Relaxed structures: Li2MgSnGe2

Films of Li2MgSnGe2 with (11-20) faces were cut to different thicknesses. Each has the bulk's composition, and bare surfaces. Indices refer to the conventional cell of the ordered crystal (R3m). The in-plane lattice was held at the bulk's, and all atoms relaxed.

The (11-20) surface of Li2MgSnGe2 (R3m), 4.5 Å film, relaxed in PBE (GPAW):
12
Lattice="7.8064 0 0 -2.5992 7.3563 0 0 0 15.2523" pbc="T T F"
Ge -1.312 6.451 6.231
Li 1.413 1.837 6.336
Li 3.923 5.441 6.268
Ge 4.056 2.652 6.603
Sn 1.094 7.321 6.815
Mg -1.357 3.884 7.006
Mg -0.057 0.206 8.247
Sn 2.393 3.643 8.438
Ge 2.757 6.33 8.65
Li 0.113 5.515 8.916
Li 5.223 1.763 8.985
Ge -0.012 2.773 9.021

The (11-20) surface of Li2MgSnGe2 (R3m), 6.8 Å film, relaxed in PBE (GPAW):
18
Lattice="7.8064 0 0 -2.5992 7.3563 0 0 0 17.5045" pbc="T T F"
Li 3.918 5.625 6.17
Ge -1.262 6.468 6.342
Ge 3.857 2.753 6.371
Li 1.343 1.788 6.512
Sn 3.81 0.006 6.586
Mg 6.28 3.858 6.937
Li 5.114 1.739 8.752
Ge 0.029 2.629 8.752
Sn 2.644 3.528 8.752
Li 0.138 5.564 8.752
Ge 2.806 6.331 8.752
Mg -2.361 7.259 8.752
Mg 6.28 3.858 10.567
Sn 3.81 0.006 10.919
Li 1.343 1.788 10.992
Ge 3.857 2.753 11.134
Ge -1.262 6.468 11.162
Li 3.918 5.625 11.335

The (11-20) surface of Li2MgSnGe2 (R3m), 9.0 Å film, relaxed in PBE (GPAW):
24
Lattice="7.8064 0 0 -2.5992 7.3563 0 0 0 19.7568" pbc="T T F"
Li 3.866 5.581 6.146
Ge -1.353 6.538 6.307
Li 1.344 1.839 6.497
Ge 3.909 2.725 6.466
Sn 1.142 7.338 6.606
Mg 6.28 3.933 6.954
Li 5.246 1.76 8.749
Ge 0.028 2.689 8.727
Sn 2.59 3.559 8.738
Ge 2.75 6.353 8.673
Li 0.07 5.536 8.776
Mg -2.431 7.32 8.751
Li 1.369 1.858 10.981
Mg -1.131 3.642 11.006
Li 3.946 5.438 11.008
Ge -1.272 6.367 11.029
Sn 1.29 7.238 11.019
Ge 4.049 2.675 11.084
Mg 7.58 0.255 12.803
Sn 2.442 3.66 13.151
Li 0.045 5.517 13.26
Ge 2.609 6.403 13.29
Ge -0.053 2.86 13.45
Li 5.166 1.903 13.611
